Computed properties of Ga4YInAl4N10 (Pm)

Ga4YInAl4N10 was built from Sc2InAl2N5 (R3m; itself made from ScN by substitution) by replacing Sc by Ga, then replacing 50% of the In by Y in an ordered pattern.

How was it computed?
Our DFT code relaxed the cell in PBEsol, with our DFT code's soft PAW datasets, plane waves to 420 eV, Gaussian smearing of 0.02 eV. That geometry also served for the hybrid PBE0@PBE (GPAW).

Computing times, on virtual CPUs of a shared Intel Xeon (Granite Rapids) server
Method | k-points | One run
PBEsol (our DFT code) | 7×4×2 | 3 min on 1 CPU
r2SCAN (our DFT code) | 7×4×2 | 1.8 min on 1 CPU
PBE0@PBE (GPAW) | 4×2×1 | not given
One run is the wall time to compute the 20-atom cell from scratch, at fixed geometry with those k-points, plus any analysis of its bands, orbitals and charges, which differs between methods.

The PBE0@PBE k-mesh misses a band edge, which was reached by a step of 0.45 eV along the PBEsol bands.

What does the calculation predict?
Property | Method and value
Band gap (eV) | PBEsol gives 1.15, PBE0@PBE gives 3.03
Formation energy (eV/atom) | PBEsol gives −0.676
Volume per atom (Å³) | PBEsol gives 9.74

In PBEsol the gap is indirect; the valence edge is mainly N p.

What is known of its stability?
At 0 K, the machine-learned potential SevenNet-0 finds no imaginary vibration in a supercell of 80 atoms. Its PBEsol energy of mixing from Ga2InAl2N5 and Ga2YAl2N5 in the R3m structure is −17 meV/atom.

Where are the atoms?
The crystal is monoclinic (Pm). Its primitive cell in POSCAR format:
Ga4YInAl4N10
1.0
-1.5114 -2.6178 0
4.5037 -2.6002 0.0106
-1.4796 0.8542 12.3839
N Al Ga Y In
10 4 4 1 1
Direct
0 0.3008 0.883
0.5 0.7884 0.8843
0 0.898 0.692
0.5 0.3952 0.6885
0.5 0.9966 0.4928
0 0.4977 0.4924
0 0.1009 0.307
0.5 0.6032 0.3082
0 0.7032 0.1249
0.5 0.2119 0.1242
0 0.7998 0.4017
0.5 0.3014 0.4012
0.5 0.902 0.215
0 0.4044 0.2133
0.5 0.0994 0.7876
0 0.5979 0.7911
0 0.1995 0.5926
0.5 0.6972 0.5929
0 0.001 0.0027
0.5 0.5014 0.0047